Relaxed structures: Co2AlSi2

Biaxial strain was applied to Co2AlSi2 in the (0001) plane. Positive strain is tensile. The atoms and the rest of the lattice relaxed, so that the only stress is the imposed one.

Co2AlSi2 (P-3m1), relaxed in MS-PBEl (VASP):
{"group": "P-3m1", "cell": {"a": 3.904, "c": 4.59}, "sites": [["Al", "1a", 0, 0, 0], ["Co", "2d", "1/3", "2/3", 0.161], ["Si", "2d", "1/3", "2/3", 0.6518]]}

Co2AlSi2 (P-3m1), +1% biaxial strain in the (0001) plane, relaxed in r2SCAN (our DFT code):
{"group": "P-3m1", "cell": {"a": 3.932, "c": 4.561}, "sites": [["Al", "1a", 0, 0, 0], ["Co", "2d", "1/3", "2/3", 0.1606], ["Si", "2d", "1/3", "2/3", 0.6521]]}

Co2AlSi2 (P-3m1), +1% biaxial strain in the (0001) plane, relaxed in PBEsol (our DFT code):
{"group": "P-3m1", "cell": {"a": 3.934, "c": 4.559}, "sites": [["Al", "1a", 0, 0, 0], ["Co", "2d", "1/3", "2/3", 0.1603], ["Si", "2d", "1/3", "2/3", 0.6522]]}

Co2AlSi2 (P-3m1), +1% biaxial strain in the (0001) plane, relaxed in LDA (VASP):
{"group": "P-3m1", "cell": {"a": 3.907, "c": 4.537}, "sites": [["Al", "1a", 0, 0, 0], ["Co", "2d", "1/3", "2/3", 0.1604], ["Si", "2d", "1/3", "2/3", 0.6529]]}

Co2AlSi2 (P-3m1), +1% biaxial strain in the (0001) plane, relaxed in MS-PBEl (VASP):
{"group": "P-3m1", "cell": {"a": 3.943, "c": 4.567}, "sites": [["Al", "1a", 0, 0, 0], ["Co", "2d", "1/3", "2/3", 0.1598], ["Si", "2d", "1/3", "2/3", 0.652]]}

Co2AlSi2 (P-3m1), +1% biaxial strain in the (0001) plane, relaxed in HSE06 (our DFT code):
{"group": "P-3m1", "cell": {"a": 3.915, "c": 4.535}, "sites": [["Al", "1a", 0, 0, 0], ["Co", "2d", "1/3", "2/3", 0.1598], ["Si", "2d", "1/3", "2/3", 0.6521]]}

Co2AlSi2 (P-3m1), +2% biaxial strain in the (0001) plane, relaxed in r2SCAN (our DFT code):
{"group": "P-3m1", "cell": {"a": 3.971, "c": 4.542}, "sites": [["Al", "1a", 0, 0, 0], ["Co", "2d", "1/3", "2/3", 0.1594], ["Si", "2d", "1/3", "2/3", 0.6522]]}

Co2AlSi2 (P-3m1), +2% biaxial strain in the (0001) plane, relaxed in PBEsol (our DFT code):
{"group": "P-3m1", "cell": {"a": 3.973, "c": 4.539}, "sites": [["Al", "1a", 0, 0, 0], ["Co", "2d", "1/3", "2/3", 0.159], ["Si", "2d", "1/3", "2/3", 0.6523]]}

Co2AlSi2 (P-3m1), +2% biaxial strain in the (0001) plane, relaxed in LDA (VASP):
{"group": "P-3m1", "cell": {"a": 3.946, "c": 4.516}, "sites": [["Al", "1a", 0, 0, 0], ["Co", "2d", "1/3", "2/3", 0.1592], ["Si", "2d", "1/3", "2/3", 0.6529]]}

Co2AlSi2 (P-3m1), +2% biaxial strain in the (0001) plane, relaxed in MS-PBEl (VASP):
{"group": "P-3m1", "cell": {"a": 3.982, "c": 4.547}, "sites": [["Al", "1a", 0, 0, 0], ["Co", "2d", "1/3", "2/3", 0.1586], ["Si", "2d", "1/3", "2/3", 0.6522]]}

Co2AlSi2 (P-3m1), +2% biaxial strain in the (0001) plane, relaxed in HSE06 (our DFT code):
{"group": "P-3m1", "cell": {"a": 3.954, "c": 4.514}, "sites": [["Al", "1a", 0, 0, 0], ["Co", "2d", "1/3", "2/3", 0.1585], ["Si", "2d", "1/3", "2/3", 0.6522]]}

Co2AlSi2 (P-3m1), +3% biaxial strain in the (0001) plane, relaxed in r2SCAN (our DFT code):
{"group": "P-3m1", "cell": {"a": 4.01, "c": 4.523}, "sites": [["Al", "1a", 0, 0, 0], ["Co", "2d", "1/3", "2/3", 0.1582], ["Si", "2d", "1/3", "2/3", 0.6521]]}

Co2AlSi2 (P-3m1), +3% biaxial strain in the (0001) plane, relaxed in PBEsol (our DFT code):
{"group": "P-3m1", "cell": {"a": 4.012, "c": 4.52}, "sites": [["Al", "1a", 0, 0, 0], ["Co", "2d", "1/3", "2/3", 0.1576], ["Si", "2d", "1/3", "2/3", 0.6522]]}

Co2AlSi2 (P-3m1), +3% biaxial strain in the (0001) plane, relaxed in LDA (VASP):
{"group": "P-3m1", "cell": {"a": 3.984, "c": 4.497}, "sites": [["Al", "1a", 0, 0, 0], ["Co", "2d", "1/3", "2/3", 0.1579], ["Si", "2d", "1/3", "2/3", 0.6529]]}

Co2AlSi2 (P-3m1), +3% biaxial strain in the (0001) plane, relaxed in MS-PBEl (VASP):
{"group": "P-3m1", "cell": {"a": 4.021, "c": 4.528}, "sites": [["Al", "1a", 0, 0, 0], ["Co", "2d", "1/3", "2/3", 0.1573], ["Si", "2d", "1/3", "2/3", 0.6521]]}

Co2AlSi2 (P-3m1), +3% biaxial strain in the (0001) plane, relaxed in HSE06 (our DFT code):
{"group": "P-3m1", "cell": {"a": 3.993, "c": 4.494}, "sites": [["Al", "1a", 0, 0, 0], ["Co", "2d", "1/3", "2/3", 0.1573], ["Si", "2d", "1/3", "2/3", 0.6522]]}

Co2AlSi2 (P-3m1), +3% biaxial strain in the (0001) plane, other dimensions held, relaxed in r2SCAN (our DFT code):
{"group": "P-3m1", "cell": {"a": 4.01, "c": 4.583}, "sites": [["Al", "1a", 0, 0, 0], ["Co", "2d", "1/3", "2/3", 0.1596], ["Si", "2d", "1/3", "2/3", 0.6528]]}

Co2AlSi2 (P-3m1), +3% biaxial strain in the (0001) plane, other dimensions held, relaxed in PBEsol (our DFT code):
{"group": "P-3m1", "cell": {"a": 4.012, "c": 4.582}, "sites": [["Al", "1a", 0, 0, 0], ["Co", "2d", "1/3", "2/3", 0.1591], ["Si", "2d", "1/3", "2/3", 0.6529]]}

Co2AlSi2 (P-3m1), +3% biaxial strain in the (0001) plane, other dimensions held, relaxed in LDA (VASP):
{"group": "P-3m1", "cell": {"a": 3.984, "c": 4.559}, "sites": [["Al", "1a", 0, 0, 0], ["Co", "2d", "1/3", "2/3", 0.1594], ["Si", "2d", "1/3", "2/3", 0.6536]]}

Co2AlSi2 (P-3m1), +3% biaxial strain in the (0001) plane, other dimensions held, relaxed in MS-PBEl (VASP):
{"group": "P-3m1", "cell": {"a": 4.021, "c": 4.589}, "sites": [["Al", "1a", 0, 0, 0], ["Co", "2d", "1/3", "2/3", 0.1588], ["Si", "2d", "1/3", "2/3", 0.6528]]}

Co2AlSi2 (P-3m1), +3% biaxial strain in the (0001) plane, other dimensions held, relaxed in HSE06 (our DFT code):
{"group": "P-3m1", "cell": {"a": 3.993, "c": 4.558}, "sites": [["Al", "1a", 0, 0, 0], ["Co", "2d", "1/3", "2/3", 0.1587], ["Si", "2d", "1/3", "2/3", 0.6529]]}
